Relaxed structures: Be24HfMn

One point defect at a time was put into Be24HfMn: Be vacancy (site 1 of 10); Be vacancy (site 3 of 10); Hf-on-Be antisite (site 6 of 10). The perfect cell has 26 atoms. Its lattice was held, and the atoms relaxed.

Be24HfMn (C2/m), spin-polarized, relaxed in PBE (GPAW):
{"group": "C2/m", "cell": {"a": 8.45, "b": 7.344, "c": 8.393, "beta": 119.63}, "sites": [["Be", "4e", 0.25, 0.25, 0], ["Be", "4f", 0.25, 0.25, 0.5], ["Be", "4g", 0, 0.3547, 0], ["Be", "4h", 0, 0.3463, 0.5], ["Be", "4i", 0.1438, 0.5, 0.819], ["Be", "4i", 0.1535, 0.5, 0.3301], ["Be", "4i", 0.2149, 0, 0.3623], ["Be", "4i", 0.2162, 0, 0.853], ["Be", "8j", 0.0009, 0.2162, 0.7451], ["Be", "8j", 0.2464, 0.2453, 0.2489], ["Hf", "2a", 0, 0, 0], ["Mn", "2c", 0, 0, 0.5]]}

A neutral Be vacancy (site 1 of 10) in Be24HfMn (C2/m), 26-atom cell, spin-polarized, relaxed in PBE (GPAW):
25
Lattice="-4.225 -3.6721 -0.0033 -4.225 3.6721 -0.0033 -0.0696 -3.6721 -7.2954" pbc="T T T"
Be -4.278 -2.615 -7.296
Be -2.489 -3.701 -6.261
Be -6.251 -3.68 -5.987
Be -7.452 -1.872 -5.51
Be -3.246 -1.809 -5.484
Be -5.355 -1.598 -5.476
Be -1.119 -2.077 -5.446
Be -4.35 -3.675 -4.933
Be -3.954 0.008 -4.662
Be -6.371 -2.541 -3.676
Be -4.26 -1.836 -3.651
Mn -2.147 -3.672 -3.649
Be -0.035 -1.836 -3.648
Be -2.149 -1.131 -3.626
Be -4.566 -3.68 -2.64
Be -4.17 0.003 -2.369
Be -7.4 -1.595 -1.856
Be -3.164 -2.074 -1.826
Be -5.273 -1.863 -1.818
Be -1.068 -1.8 -1.792
Be -2.268 0.008 -1.315
Be -6.031 0.029 -1.041
Be -4.241 -1.057 -0.006
Hf 0 0 0
Be -2.112 1.836 -0.002

A neutral Be vacancy (site 3 of 10) in Be24HfMn (C2/m), 26-atom cell, spin-polarized, relaxed in PBE (GPAW):
25
Lattice="-4.225 -3.6721 -0.0033 -4.225 3.6721 -0.0033 -0.0696 -3.6721 -7.2954" pbc="T T T"
Be -4.339 -4.745 -7.239
Be -4.339 -2.599 -7.239
Be -2.551 -3.672 -6.19
Be -6.275 -3.672 -5.972
Be -3.259 -5.549 -5.498
Be -3.259 -1.796 -5.498
Be -1.155 -2.105 -5.437
Be -5.38 -1.567 -5.44
Be -4.375 -3.672 -4.886
Be -3.963 0 -4.644
Be -6.348 -2.541 -3.682
Be -2.123 -1.131 -3.679
Mn -6.351 0 -3.682
Be -4.243 -1.82 -3.64
Be -4.243 1.82 -3.64
Be -4.553 -3.672 -2.682
Be -4.028 0 -2.384
Be -3.146 -2.204 -1.896
Be -7.371 -1.468 -1.899
Be -5.247 -1.826 -1.827
Be -5.247 1.826 -1.827
Be -5.978 0 -1.038
Be -2.152 -1.831 -0.011
Hf -0.044 0 -0.007
Be -2.152 1.831 -0.011

A neutral Hf-on-Be antisite (site 6 of 10) in Be24HfMn (C2/m), 26-atom cell, spin-polarized, relaxed in PBE (GPAW):
26
Lattice="-4.225 -3.6721 -0.0033 -4.225 3.6721 -0.0033 -0.0696 -3.6721 -7.2954" pbc="T T T"
Be -2.219 -5.52 -7.291
Be -2.219 -1.824 -7.291
Hf -4.306 0 -7.243
Be -4.36 -4.734 -6.993
Be -4.36 -2.61 -6.993
Be -2.557 -3.672 -6.168
Be -6.187 -3.672 -6.051
Be -1.132 -2.088 -5.429
Be -7.475 -1.864 -5.445
Be -3.25 -1.809 -5.442
Be -5.357 -1.584 -5.432
Be -4.416 -3.672 -4.847
Be -3.974 0 -4.634
Mn -2.218 -3.672 -4.05
Be -6.325 -2.491 -3.852
Be -2.1 -1.181 -3.849
Be -4.341 -1.732 -3.556
Be -4.341 1.732 -3.556
Be -3.267 0 -2.72
Be -3.944 -3.672 -2.633
Be -5.557 -2.588 -1.872
Be -1.332 -1.084 -1.868
Be -3.38 -1.849 -1.716
Hf -5.543 0 -1.693
Be -3.38 1.849 -1.716
Be -2.826 0 -0.815
